Crystal record: Sc3RuCoGa4 (P-6)

The starting structure is a calculated one, made by putting other elements into a structure from the Materials Project or the Crystallography Open Database and relaxing it with the learned potential PET-OMat.

VASP relaxed the cell in r2SCAN, with PBE PAW potentials (Sc_sv, Co, Ga_d, Ru_pv), a 450 eV cutoff, Gaussian smearing of 0.1 eV. A copy was also relaxed with PBEsol (VASP) and the machine-learned potential SevenNet-l3i5.

Computing times, on virtual CPUs of a shared AMD EPYC server
Method | k-points | One run
r2SCAN (VASP) | 5×5×9 | not given
r2SCAN (GPAW) | 5×5×9 | 10 min on 8 CPUs
PBEsol (VASP) | 5×5×9 | not given
MS0 (VASP) | 5×5×9 | not given
SevenNet-l3i5 | n/a | under 1 s on 1 CPU
One run is the wall time to compute the 9-atom cell from scratch, at fixed geometry with those k-points, plus any analysis of its bands, orbitals and charges, which differs between methods.

The properties listed below are for a state with no moment on Co. The density of states is a broadened average over interpolated bands, and can be 20% or more from the value at the Fermi level itself. The k-mesh alone can make changes of about 3% in the density of states, so its trend here is hardly resolved.

The crystal is hexagonal (P-6). Its primitive cell in extended XYZ format, in Å:
9
Lattice="-3.614 6.2596 0 -3.614 -6.2596 0 0 0 3.249" pbc="T T T"
Sc -5.97 1.645 0
Sc -2.054 0.267 0
Sc -2.818 4.347 0
Co 0 0 1.624
Ga -3.614 2.087 1.624
Ga -4.615 -3.835 1.624
Ga -1.599 -2.079 1.624
Ga -4.628 -0.345 1.624
Ru -3.614 -2.087 0

Formation energy (eV/atom): r2SCAN gives −0.626, PBEsol gives −0.632, SevenNet-l3i5 gives −0.617
Volume per atom (Å³): r2SCAN gives 16.33, PBEsol gives 15.97, SevenNet-l3i5 gives 16.56
Bulk modulus (GPa): SevenNet-l3i5 gives 114
Density of states at E_F (states/eV per atom): r2SCAN gives 0.55, PBEsol gives 0.59

It has no band gap in r2SCAN.

At 0 K, SevenNet-l3i5 finds no imaginary vibration in a supercell of 36 atoms.